Relaxed structures: Sc4InN5

A uniaxial stress strained Sc4InN5 along [001]. Positive strain is tensile. Indices refer to the conventional cell of the ordered crystal (C2/m). On the cubic axes of the simpler crystal in which Sc and In aren't told apart, [001] is of the type <111>. The atoms and the rest of the lattice relaxed, so that the only stress is the imposed one.

Sc4InN5 (C2/m), -1.6% uniaxial strain along [001], relaxed in PBEsol (VASP):
{"group": "C2/m", "cell": {"a": 10.538, "b": 3.207, "c": 7.676, "beta": 118.81}, "sites": [["In", "2b", 0, 0.5, 0], ["N", "2d", 0, 0.5, 0.5], ["N", "4i", 0.1047, 0, 0.8947], ["N", "4i", 0.2049, 0.5, 0.3084], ["Sc", "4i", 0.1005, 0, 0.4008], ["Sc", "4i", 0.1985, 0.5, 0.7982]]}

Sc4InN5 (C2/m), -0.8% uniaxial strain along [001], relaxed in PBEsol (VASP):
{"group": "C2/m", "cell": {"a": 10.543, "b": 3.202, "c": 7.738, "beta": 119.06}, "sites": [["In", "2b", 0, 0.5, 0], ["N", "2d", 0, 0.5, 0.5], ["N", "4i", 0.1047, 0, 0.8946], ["N", "4i", 0.2048, 0.5, 0.3083], ["Sc", "4i", 0.1005, 0, 0.401], ["Sc", "4i", 0.1988, 0.5, 0.7984]]}

Sc4InN5 (C2/m), +0.8% uniaxial strain along [001], relaxed in PBEsol (VASP):
{"group": "C2/m", "cell": {"a": 10.557, "b": 3.193, "c": 7.863, "beta": 119.55}, "sites": [["In", "2b", 0, 0.5, 0], ["N", "2d", 0, 0.5, 0.5], ["N", "4i", 0.1047, 0, 0.8943], ["N", "4i", 0.2047, 0.5, 0.3082], ["Sc", "4i", 0.1004, 0, 0.4016], ["Sc", "4i", 0.1995, 0.5, 0.7988]]}

Sc4InN5 (C2/m), +1.6% uniaxial strain along [001], relaxed in PBEsol (VASP):
{"group": "C2/m", "cell": {"a": 10.565, "b": 3.189, "c": 7.925, "beta": 119.79}, "sites": [["In", "2b", 0, 0.5, 0], ["N", "2d", 0, 0.5, 0.5], ["N", "4i", 0.1047, 0, 0.8942], ["N", "4i", 0.2046, 0.5, 0.3081], ["Sc", "4i", 0.1004, 0, 0.4019], ["Sc", "4i", 0.1998, 0.5, 0.799]]}

Sc4InN5 (C2/m), +1.6% uniaxial strain along [001], other dimensions held, relaxed in PBEsol (VASP):
{"group": "C2/m", "cell": {"a": 10.59, "b": 3.197, "c": 7.925, "beta": 119.69}, "sites": [["In", "2b", 0, 0.5, 0], ["N", "2d", 0, 0.5, 0.5], ["N", "4i", 0.1047, 0, 0.8942], ["N", "4i", 0.2047, 0.5, 0.3082], ["Sc", "4i", 0.1005, 0, 0.4019], ["Sc", "4i", 0.1996, 0.5, 0.7989]]}
